Relaxed structures: WSi2

One point defect at a time was put into strained WSi2: W-on-Si antisite; N interstitial. The perfect cell has 27 atoms. Its lattice was held, and the atoms relaxed.

A neutral W-on-Si antisite in WSi2 (I4/mmm), under -1.2% of biaxial strain in the (001) plane, 27-atom cell, relaxed in PBEsol (VASP):
{"group": "I4mm", "cell": {"a": 9.496, "c": 7.856}, "sites": [["Si", "2a", 0, 0, 0.3349], ["Si", "8c", 0.1652, 0.1652, 0.8302], ["Si", "8c", 0.1674, 0.1674, 0.5003], ["Si", "8d", 0, 0.3309, 0.9991], ["Si", "8d", 0, 0.3347, 0.3342], ["W", "2a", 0, 0, 0.0043], ["W", "2a", 0, 0, 0.6627], ["W", "8c", 0.1693, 0.1693, 0.1706], ["W", "8d", 0, 0.3347, 0.6652]]}

A neutral N interstitial in WSi2 (I4/mmm), under -1.2% of biaxial strain in the (001) plane, 27-atom cell, relaxed in PBEsol (VASP):
{"group": "Imm2", "cell": {"a": 9.496, "b": 9.496, "c": 7.856}, "sites": [["N", "2a", 0, 0, 0.8929], ["Si", "2b", 0, 0.5, 0.3387], ["Si", "2b", 0, 0.5, 0.6689], ["Si", "4c", 0.1614, 0, 0.1749], ["Si", "4c", 0.1752, 0, 0.8266], ["Si", "4d", 0, 0.1712, 0.3389], ["Si", "4d", 0, 0.1772, 0.661], ["Si", "8e", 0.1682, 0.3347, 0.8368], ["Si", "8e", 0.1693, 0.3341, 0.172], ["W", "2b", 0, 0.5, 0.0006], ["W", "4c", 0.1647, 0, 0.507], ["W", "4d", 0, 0.1866, 0.0177], ["W", "8e", 0.1716, 0.3372, 0.5029]]}
